Computed properties of Sc2InTe (P63/mmc)

Sc2InTe was built from Sc2InSe (P63/mmc) by replacing Se by Te.

Method
r2SCAN: meta-GGA DFT (VASP), gave the structure
HSE06: hybrid DFT (VASP), relaxed for itself
PBEsol: plane-wave DFT (VASP), relaxed for itself
PET-OMat-S: machine-learned potential, relaxed for itself

Computing times, on virtual CPUs of a shared Intel Xeon server
Method | k-points | One run
r2SCAN (VASP) | 11×11×2 | 5.4 min on 1 CPU
PBEsol (VASP) | 11×11×2 | 2 min on 1 CPU
r2SCAN+rVV10 (VASP) | 11×11×2 | 15 min on 8 CPUs
sX-LDA (VASP) | 10×10×2 | 33 min on 16 CPUs
HSE06 (VASP) | 10×10×2 | 32 min on 16 CPUs
PET-OMat-S | n/a | under 1 s on 1 CPU
One run is the wall time to compute the 8-atom cell from scratch, at fixed geometry with those k-points, plus any analysis of its bands, orbitals and charges, which differs between methods. sX-LDA (VASP) takes its exact exchange from every second k-point along each axis. HSE06 (VASP) takes its exact exchange from every second k-point along each axis.

HSE06 tends to make a metal's bands too wide and its moments too large, so a GGA is often nearer to measurement. The density of states is a broadened average over interpolated bands, and can be 20% or more from the value at the Fermi level itself.

Properties
Property | r2SCAN | HSE06 | PBEsol | PET-OMat-S
Formation energy (eV/atom) | −0.820 | −0.799 | −0.718 | −0.677
Volume per atom (Å³) | 25.63 | 25.27 | 24.53 | 25.69
Bulk modulus (GPa) | 62 | n/a | 65 | 61
Density of states at E_F (states/eV per atom) | 0.60 | 0.45 | 0.67 | n/a
Shear modulus (GPa) | 31 | n/a | 31 | 22
Debye temperature from elasticity (K) | 269 | n/a | 267 | 227
Highest phonon at Γ (cm⁻¹) | n/a | n/a | 243 | 223

It has no band gap in r2SCAN, and the states at the Fermi level are mainly Sc d. It has none in sX-LDA or HSE06 either.

Stability
At 0 K, PBEsol finds no imaginary vibration at the zone centre, though PET-OMat-S finds it unstable, with imaginary vibration in a supercell of 32 atoms (down to 51i cm⁻¹).

Structure
{"space_group": "P63/mmc (No. 194)", "abc_angstrom": [3.935, 3.935, 15.29], "angles": [90, 90, 120], "sites": [["Sc", "4f", 0.6667, 0.3333, 0.12], ["Te", "2a", 0, 0, 0], ["In", "2c", 0.3333, 0.6667, 0.25]]}